Computed properties of HfSn2S2Te3Se (P1)

HfSn2S2Te3Se was modelled from HfZr2S2Se4 (Cm; itself made from ZrSe2 by substitution) by replacing 75% of the Se by Te in an ordered pattern, then rearranging the Se and Te atoms into a pattern of space group Cm, then replacing Zr by Sn.

Our DFT code relaxed the cell in rVV10, with our DFT code's soft PAW datasets, plane waves to 420 eV, Gaussian smearing of 0.1 eV. That geometry also served for TM (VASP). A copy was also relaxed with the hybrid HSE06+D3(BJ) (our DFT code).

Computing times, on virtual CPUs of a shared AMD EPYC server
Method | k-points | One run
rVV10 (our DFT code) | 9×5×4 | 3 min on 1 CPU
TM (VASP) | 9×5×4 | not given
r2SCAN+D3(BJ) (our DFT code) | 9×5×4 | 84 s on 2 CPUs
HISS (our DFT code) | 9×5×4 | 2.4 min on 8 CPUs
HSE06+D3(BJ) (our DFT code) | 9×5×4 | 2 min on 8 CPUs
One run is the wall time to compute the 9-atom cell from scratch, at fixed geometry with those k-points, plus any analysis of its bands, orbitals and charges, which differs between methods.

The relaxed crystal lies within 0.1 Å of the higher symmetry Cm. In a test of crystals so near a higher symmetry, about one in twenty had stopped over 1 meV per atom short of its minimum. The formation energy's elemental references include the S8 molecule. HSE06+D3(BJ) (our DFT code): In tests on layered crystals, this functional made a layer's own lattice about 1% too small, and put the layers about 3% too close. HSE06+D3(BJ) tends to make a metal's bands too wide and its moments too large, so a GGA is often nearer to measurement. TM is Tao and Mo's meta-GGA, which comes from an expansion of the density matrix. The density of states is a broadened average over interpolated bands, and can be 20% or more from the value at the Fermi level itself. The geometry comes from the rVV10 functional, which tends to make lattice constants too large, by up to about 3%.

The crystal is triclinic (P1). Its primitive cell in POSCAR format:
HfSn2S2Te3Se
1.0
0.0023 -3.8847 0.0019
-7.0568 1.947 -0.2462
2.3377 0.003 -9.5511
S Te Se Sn Hf
2 3 1 2 1
Direct
0.1862 0.3722 0.1452
0.8701 0.738 0.478
0.8025 0.6014 0.8409
0.14 0.28 0.5496
0.5399 0.0821 0.8073
0.4589 0.9207 0.2056
0.9952 0.9943 0.0257
0.6581 0.3162 0.3199
0.349 0.6951 0.6278

At 0 K, rVV10 finds no imaginary vibration at the zone centre.

Method | Formation energy (eV/atom) | Volume per atom (Å³) | Bulk modulus (GPa) | Density of states within 0.4 eV of E_F (states/eV per atom)
rVV10 | −0.501 | 29.34 | 27 | 0.40
HSE06+D3(BJ) | −0.608 | 26.78 | n/a | 0.19
TM | n/a | n/a | n/a | 0.36

It has no band gap in rVV10. It has none in HISS or HSE06+D3(BJ) either.